Relaxed structures: GeCu2O4

In GeCu2O4, one Cu atom in 8 was replaced by Fe, Ag or Au. All runs used one cell of 28 atoms, in which the atoms and the lattice relaxed.

Fe substituting for Cu in GeCu2O4 (C2/c), 1 in 8, spin-polarized, relaxed in r2SCAN:
28
Lattice="2.8228 2.8447 -4.7193 -2.8162 -2.7693 -4.6745 -5.6454 5.6205 -0.0376" pbc="T T T"
Cu -2.813 4.282 -8.241
O -4.198 2.885 -8.063
O -1.414 2.909 -8.025
Ge 0.03 2.872 -6.996
O 0.006 1.389 -6.028
O -5.642 4.319 -6.048
Cu -1.403 0.036 -5.88
O -2.825 1.421 -5.901
Cu -4.231 5.667 -5.91
Cu -1.413 5.677 -5.902
O -2.822 4.324 -5.753
O -2.82 7.014 -5.772
O -2.814 -1.287 -5.661
Ge -2.846 2.841 -4.786
Ge -8.438 2.855 -4.716
O -4.286 2.828 -3.76
O -1.402 2.804 -3.757
O -6.98 2.847 -3.713
O 1.382 2.828 -3.718
Fe 0 4.241 -3.554
Cu -0.003 1.431 -3.541
Cu -5.642 4.244 -3.55
O -4.305 5.642 -3.387
O -1.353 0.041 -3.302
Ge -2.846 5.634 -2.384
O -2.825 4.155 -1.401
O -2.814 1.448 -1.161
Cu -1.411 2.819 -1.194

Fe substituting for Cu in GeCu2O4 (C2/c), 1 in 8, spin-polarized, relaxed in PBEsol (doubtful: it relaxed to a cell whose proportions differ from the given one's by over 8%):
28
Lattice="2.8331 2.8775 -4.7317 -2.818 -2.747 -4.649 -5.6495 5.6228 -0.0654" pbc="T T T"
Cu -2.806 4.32 -8.256
O -4.174 2.911 -8.061
O -1.43 2.937 -8.01
Ge 0.043 2.907 -6.988
O -5.636 4.369 -6.059
O 0.013 1.407 -6.026
Cu -1.4 0.066 -5.869
O -2.821 1.442 -5.933
O 0.015 4.344 -5.863
Cu -4.227 5.705 -5.931
O -2.819 4.379 -5.77
O -2.819 7.04 -5.802
O -2.815 -1.238 -5.629
Ge -2.848 2.88 -4.808
Ge -8.439 2.89 -4.718
O -4.297 2.841 -3.775
O -1.375 2.85 -3.785
O -6.964 2.865 -3.718
O 1.368 2.876 -3.734
Cu -5.644 4.266 -3.565
Fe 0.006 4.267 -3.573
Cu 0.001 1.467 -3.54
O -4.324 5.667 -3.411
O -1.342 0.068 -3.288
Ge -2.849 5.642 -2.412
O -2.824 4.146 -1.435
Cu -4.238 2.842 -1.195
Cu -1.41 2.828 -1.207

Ag substituting for Cu in GeCu2O4 (C2/c), 1 in 8, spin-polarized, relaxed in r2SCAN:
28
Lattice="2.8126 2.7456 -4.9491 -2.8048 -2.8463 -4.9994 -5.616 5.5904 0.0586" pbc="T T T"
O -1.366 2.839 -8.458
O -4.235 2.843 -8.434
Ge -5.653 2.76 -7.392
O 0.004 1.268 -6.427
O -5.632 4.209 -6.362
Cu -1.409 -0.054 -6.199
Cu -4.207 5.528 -6.16
O -2.803 -1.396 -6.006
O -2.824 1.268 -5.987
O -2.802 4.197 -5.952
O -2.782 6.846 -5.958
Ge -2.846 2.718 -4.967
O -6.935 2.773 -3.956
O -4.294 2.777 -3.952
O -1.432 2.626 -3.921
O 1.437 2.622 -3.945
Cu 0.004 1.327 -3.743
Cu -5.615 1.392 -3.688
Cu -5.613 4.155 -3.686
Ag 0.003 4.156 -3.69
O -1.316 -0.058 -3.478
O -4.292 5.537 -3.415
Ge -2.764 0.002 -2.463
O -2.787 1.452 -1.443
O -2.807 4.116 -1.424
Cu -4.201 2.773 -1.231
Cu -1.403 2.783 -1.215
Ge -5.574 5.55 0.021

Ag substituting for Cu in GeCu2O4 (C2/c), 1 in 8, spin-polarized, relaxed in PBEsol (doubtful: it relaxed to a cell whose proportions differ from the given one's by over 8%):
28
Lattice="2.8106 2.7358 -5.0096 -2.8005 -2.846 -5.0647 -5.6104 5.5811 0.0661" pbc="T T T"
Cu -2.797 4.115 -8.73
O -1.367 2.829 -8.562
O -4.22 2.83 -8.532
Ge -5.647 2.751 -7.483
O 0.005 1.244 -6.519
O -5.627 4.214 -6.451
Cu -1.407 -0.058 -6.281
Cu -4.201 5.512 -6.232
O -2.797 -1.381 -6.067
O -2.82 1.248 -6.064
O -2.798 4.199 -6.011
O -2.776 6.811 -6.013
Ge -2.843 2.704 -5.029
O -1.426 2.614 -3.967
O 1.427 2.613 -3.997
O -6.908 2.766 -4.008
O -4.31 2.769 -4.014
Cu 0.005 1.328 -3.799
Cu -5.607 4.144 -3.727
Ag 0.004 4.145 -3.732
O -1.293 -0.061 -3.506
O -4.306 5.522 -3.446
Ge -2.76 0.004 -2.491
O -2.783 1.46 -1.456
O -2.806 4.089 -1.453
Cu -4.196 2.766 -1.238
Cu -1.401 2.777 -1.228
Ge -5.566 5.538 0.029

Au substituting for Cu in GeCu2O4 (C2/c), 1 in 8, spin-polarized, relaxed in PBEsol (doubtful):
28
Lattice="2.7803 2.8087 -5.1893 -2.7886 -2.7955 -5.1869 -5.5677 5.6029 -0.0111" pbc="T T T"
O -4.124 2.876 -8.767
O -1.458 2.869 -8.776
Ge 0.034 2.791 -7.752
Ge -5.613 2.81 -7.735
O -0.011 1.32 -6.758
O -5.58 4.3 -6.765
Cu -4.181 5.611 -6.495
Cu -1.399 0.01 -6.44
O -2.795 -1.309 -6.215
O -2.783 4.3 -6.221
O -2.782 6.922 -6.225
O -2.798 1.31 -6.14
Ge -2.828 2.829 -5.227
O 1.33 2.744 -4.212
O -6.894 2.83 -4.196
O -4.251 2.844 -4.171
O -1.336 2.751 -4.203
Cu -0.004 1.34 -3.902
Cu -5.57 1.471 -3.887
Cu -5.571 4.207 -3.9
Au -0.003 4.208 -3.896
O -1.323 -0.033 -3.619
O -4.248 5.584 -3.605
O -2.776 1.501 -1.65
O -2.779 4.12 -1.575
Cu -4.176 2.801 -1.35
Cu -1.393 2.803 -1.301
Ge -5.529 5.603 -0.066
